Crystal record: Ta2VMn (P4/mmm)

Ta2VMn was built from Ta2WMn (P4/mmm) by replacing W by V.

Method
The geometry is from r2SCAN (VASP, 500 eV cutoff) under symmetry constraints. Single-point runs followed with RPA@r2SCAN (VASP). Values from PBEsol (VASP) and the machine-learned potential SevenNet-0 follow a separate relaxation.

Computing times, on virtual CPUs of a shared Intel Xeon server
Method | k-points | One run
r2SCAN (VASP) | 13×13×6 | not given
r2SCAN (GPAW) | 13×13×6 | 1.7 min on 6 CPUs
PBEsol (VASP) | 13×13×6 | not given
mBEEF (VASP) | 13×13×6 | not given
revTPSS (VASP) | 13×13×6 | not given
RPA@r2SCAN (VASP) | n/a | not given
SevenNet-0 | n/a | under 1 s on 1 CPU
One run is the wall time to compute the 4-atom cell from scratch, at fixed geometry with those k-points, plus any analysis of its bands, orbitals and charges, which differs between methods. The RPA's time for a cell covers about twenty starts of its program, on the primitive cell and several k-meshes, which count as one run.

The properties listed below are for a state with no moment on Mn. The formation energy's elemental references include antiferromagnetic fcc Mn. The RPA's numerical error is about 5 meV per atom in a crystal with a clear gap and 15 in one without, or at times three times that, so it doesn't resolve smaller differences. Its formation energies count from magnetic elements whose own energies can be 0.1 to 0.2 eV per atom off. The density of states is a broadened average over interpolated bands, and can be 20% or more from the value at the Fermi level itself.

Structure
The crystal is tetragonal (P4/mmm). Its primitive cell in JSON:
{"lattice_angstrom": [[3.0766, 0.0, 0.0], [0.0, 3.0766, 0.0], [0.0, 0.0, 6.3092]], "species": ["Mn", "Ta", "Ta", "V"], "fractional": [[0.5, 0.5, 0.5], [0.0, 0.0, 0.2596], [0.0, 0.0, 0.7404], [0.5, 0.5, 0.0]]}

Properties
Formation energy (eV/atom): r2SCAN gives −0.056, PBEsol gives −0.141, RPA@r2SCAN gives −0.119, SevenNet-0 gives −0.156
Volume per atom (Å³): r2SCAN gives 14.93, PBEsol gives 14.58, SevenNet-0 gives 14.87
Bulk modulus (GPa): SevenNet-0 gives 218
Density of states within 0.4 eV of E_F (states/eV per atom): r2SCAN gives 0.85, PBEsol gives 0.89

It has no band gap in r2SCAN, and the states at the Fermi level are mainly V d and Ta d.

Stability
At 0 K, SevenNet-0 finds no imaginary vibration in a supercell of 16 atoms.